Relaxed structures: HfTi4N5

Biaxial strain was applied to HfTi4N5 in the (0001) plane. Positive strain is tensile. Indices refer to the conventional cell of the ordered crystal (R-3m). On the cubic axes of the simpler crystal in which Ti and Hf aren't told apart, (0001) is of the type {111}. The atoms and the rest of the lattice relaxed, so that the only stress is the imposed one.

HfTi4N5 (R-3m), -2% biaxial strain in the (0001) plane, relaxed in PBEsol (VASP):
{"group": "R-3m", "cell": {"a": 2.965, "c": 37.434}, "sites": [["Hf", "3a", 0, 0, 0], ["N", "3b", 0, 0, 0.5], ["N", "6c", 0, 0, 0.1017], ["N", "6c", 0, 0, 0.2968], ["Ti", "6c", 0, 0, 0.1993], ["Ti", "6c", 0, 0, 0.4025]]}

HfTi4N5 (R-3m), -1% biaxial strain in the (0001) plane, relaxed in PBEsol (VASP):
{"group": "R-3m", "cell": {"a": 2.995, "c": 37.137}, "sites": [["Hf", "3a", 0, 0, 0], ["N", "3b", 0, 0, 0.5], ["N", "6c", 0, 0, 0.1016], ["N", "6c", 0, 0, 0.2971], ["Ti", "6c", 0, 0, 0.1994], ["Ti", "6c", 0, 0, 0.4026]]}

HfTi4N5 (R-3m), +1% biaxial strain in the (0001) plane, relaxed in PBEsol (VASP):
{"group": "R-3m", "cell": {"a": 3.055, "c": 36.571}, "sites": [["Hf", "3a", 0, 0, 0], ["N", "3b", 0, 0, 0.5], ["N", "6c", 0, 0, 0.1016], ["N", "6c", 0, 0, 0.2974], ["Ti", "6c", 0, 0, 0.1995], ["Ti", "6c", 0, 0, 0.4027]]}

HfTi4N5 (R-3m), +2% biaxial strain in the (0001) plane, relaxed in PBEsol (VASP):
{"group": "R-3m", "cell": {"a": 3.086, "c": 36.301}, "sites": [["Hf", "3a", 0, 0, 0], ["N", "3b", 0, 0, 0.5], ["N", "6c", 0, 0, 0.1016], ["N", "6c", 0, 0, 0.2976], ["Ti", "6c", 0, 0, 0.1996], ["Ti", "6c", 0, 0, 0.4028]]}

HfTi4N5 (R-3m), +2% biaxial strain in the (0001) plane, other dimensions held, relaxed in PBEsol (VASP):
{"group": "R-3m", "cell": {"a": 3.086, "c": 36.847}, "sites": [["Hf", "3a", 0, 0, 0], ["N", "3b", 0, 0, 0.5], ["N", "6c", 0, 0, 0.1015], ["N", "6c", 0, 0, 0.2977], ["Ti", "6c", 0, 0, 0.1996], ["Ti", "6c", 0, 0, 0.4028]]}
